Relaxed structures: MoO3

In MoO3, every O atom was replaced by S or Se. Each began in the structure of MoO3, and the atoms and the lattice relaxed within its symmetry.

MoO3 (P63), relaxed in SG4 (VASP):
{"group": "P6_3", "cell": {"a": 4.946, "c": 4.603}, "sites": [["Mo", "2b", "1/3", "2/3", 0.0002], ["O", "6c", 0.0001, 0.377, 0.8158]]}

MoS3 (P63), unstable to distortion according to a learned potential, relaxed in SG4 (VASP):
{"group": "P6_3", "cell": {"a": 5.948, "c": 5.179}, "sites": [["Mo", "2b", "1/3", "2/3", 0.0178], ["S", "6c", 0.0033, 0.3434, 0.81]]}

MoS3 (P63), unstable to distortion according to a learned potential, relaxed in LDA (VASP):
{"group": "P6_3", "cell": {"a": 5.914, "c": 5.137}, "sites": [["Mo", "2b", "1/3", "2/3", 0.0204], ["S", "6c", 0.0035, 0.3413, 0.8091]]}

MoSe3 (P6322), unstable to distortion according to a learned potential, relaxed in SG4 (VASP):
{"group": "P6_322", "cell": {"a": 6.22, "c": 5.293}, "sites": [["Mo", "2d", "1/3", "2/3", 0.75], ["Se", "6g", 0, 0.3346, 0.5]]}
